Relaxed structures: ScCu4Sn

Superlattices of ScCu4Sn and ScAg4Sn were built with (001) interfaces. Each has n planes of Cu and then n of Ag, and n was varied. Each stands free: its atoms and lattice relaxed, so the two kinds of layer share one in-plane lattice. The two pure crystals are given unstrained, in the same structure.

ScCu2Ag2Sn (Imm2), 1 + 1 superlattice, unstable to distortion according to a learned potential, relaxed in PBEsol (VASP):
{"group": "Imm2", "cell": {"a": 5.148, "b": 5.519, "c": 7.044}, "sites": [["Ag", "4d", 0, 0.2519, 0.3762], ["Cu", "4c", 0.2458, 0.5, 0.1233], ["Sc", "2a", 0, 0, 0.9905], ["Sn", "2b", 0, 0.5, 0.7604]]}

ScCu2Ag2Sn (P-4m2), 2 + 2 superlattice, relaxed in PBEsol (VASP):
{"group": "P-4m2", "cell": {"a": 5.107, "c": 7.727}, "sites": [["Ag", "4j", 0, 0.25, 0.3604], ["Cu", "4k", 0.2517, 0.5, 0.1129], ["Sc", "1a", 0, 0, 0], ["Sc", "1c", 0.5, 0.5, 0.5], ["Sn", "2g", 0, 0.5, 0.7851]]}
